Orthorhombic Ag6AlSb from first principles

This crystal was derived from Ag6GaSb (Pmm2; itself made from Ag3Sn by substitution) by replacing Ga by Al.

VASP relaxed the cell in PBEsol, with PBE PAW potentials (Al, Ag, Sb), a 450 eV cutoff, Gaussian smearing of 0.1 eV. A copy was also relaxed with the machine-learned potential PET-OMAD-S.

Computing times, on virtual CPUs of a shared server
Method | k-points | One run
PBEsol (VASP) | 7×6×7 | 2.3 min on 1 CPU
PET-OMAD-S | n/a | under 1 s on 1 CPU
One run is the wall time to compute the 8-atom cell from scratch, at fixed geometry with those k-points, plus any analysis of its bands, orbitals and charges, which differs between methods.

The density of states is a broadened average over interpolated bands, and can be 20% or more from the value at the Fermi level itself. The k-mesh alone can make changes of about 3% in the density of states, so its trend here is hardly resolved.

The crystal is orthorhombic (Pmm2). Its primitive cell in POSCAR format:
Ag6AlSb
1.0
4.702 0 0
0 5.8772 0
0 0 5.0545
Al Ag Sb
1 6 1
Direct
0 0 0.3255
0.5 0 0.6557
0 0.5 0.3259
0 0.2405 0.8404
0.5 0.2393 0.1688
0 0.7595 0.8404
0.5 0.7607 0.1688
0.5 0.5 0.6745

Property | Method and value
Formation energy (eV/atom) | PBEsol gives −0.027, PET-OMAD-S gives −0.015
Volume per atom (Å³) | PBEsol gives 17.46, PET-OMAD-S gives 17.44
Bulk modulus (GPa) | PET-OMAD-S gives 97
Density of states at E_F (states/eV per atom) | PBEsol gives 0.25

It has no band gap in PBEsol, and the states at the Fermi level are mainly Ag d and Ag p.

At 0 K, PET-OMAD-S finds no imaginary vibration in a supercell of 64 atoms.